Computed properties of Hf4CoSi (I422)

Hf4CoSi was modelled from Ta4CoSi (I422) by replacing Ta by Hf.

The geometry is from r2SCAN (our DFT code, 500 eV cutoff) under symmetry constraints. Values from PBEsol (our DFT code) follow a separate relaxation.

Computing times, on virtual CPUs of a shared AMD EPYC server
Method | k-points | One run
r2SCAN (our DFT code) | 10×10×10 | 2.2 min on 1 CPU
PBEsol (our DFT code) | 10×10×10 | 99 s on 1 CPU
LAK (VASP) | 10×10×10 | not given
HSE06 (our DFT code) | 8×8×8 | 2.4 min on 8 CPUs
PBEsol+DMFT (w2dynamics) | 10×10×10 | not given
One run is the wall time to compute the 6-atom cell from scratch, at fixed geometry with those k-points, plus any analysis of its bands, orbitals and charges, which differs between methods. DMFT's k-points and times are for primitive cells, which can have fewer atoms, and one run covers its bands and all the iterations of its loop.

The properties listed below are for a state with no moment on Co. The plasma energy is the unscreened one, from the bands' slopes on the Fermi surface, which was sampled on a fine grid of its own, and not on the k-mesh. It is not the plasmon's energy, which is shifted by transitions between bands. Among metals that have been measured, Drude fits to optical data mostly come within 10% of such values for simple and noble metals. They are up to about 40% lower for transition metals and their compounds, and lower still for strongly correlated ones. The mean over directions is a root mean square, and can be far from the value in any one direction: here the values in the basal plane and along c differ by a factor of up to 2.5. Spin-orbit coupling can matter with Hf: in tests on metals with 5d elements, it lowered the plasma energy by 5% typically and 17% at most. The resistivity is only the part that phonons cause in a perfect, ordered crystal, by the Boltzmann equation with harmonic phonons and no thermal expansion. In tests, half of 74 compounds measured 1.1 to 2 times r2SCAN's value, or 1.2 to 2.1 times PBEsol's, in part from their defects. A quarter measured more, carbides often several times as much, and a few about a third less than was computed. Spin-orbit coupling is left out, and can matter with Hf: in tests with Ta, W, Re, Ir and Pt, leaving it out put the resistivity 4 to 36% low. With a mean free path under about 3 nm a real metal's resistivity begins to saturate. That is left out, and may be why PBEsol puts titanium's and vanadium's about 25% high. The mean over directions is the inverse of the mean conductivity, and is near a polycrystal's value.

The crystal is tetragonal (I422). Its primitive cell in POSCAR format:
Hf4CoSi
1.0
-3.2158 3.2158 2.623
3.2158 -3.2158 2.623
3.2158 3.2158 -2.623
Si Co Hf
1 1 4
Direct
0.5 0.5 0
0 0 0
0.9121 0.4121 0.8242
0.4121 0.5879 0.5
0.5879 0.0879 0.1758
0.0879 0.9121 0.5

Method | Formation energy (eV/atom) | Volume per atom (Å³) | Resistivity from phonons at 300 K (mean over directions), in μΩ cm | Drude plasma energy (mean over directions), in eV
r2SCAN | −0.436 | 18.08 | n/a | 2.77
PBEsol | −0.501 | 17.66 | 108.7 | 2.79

It has no band gap in r2SCAN. It has none in HSE06 either. Dynamical mean-field theory (PBEsol+DMFT in w2dynamics; U = 7.3 eV and J = 0.88 eV on Co d) describes the paramagnet at 600 K. Such results depend on U and J. The paramagnet is a Fermi liquid. It has a mass enhancement of 1.1 and no large unscreened d moment.

At 0 K, r2SCAN finds an imaginary vibration in a supercell of 48 atoms, which may only come from too few k-points, though PBEsol finds no imaginary vibration in a supercell of 384 atoms.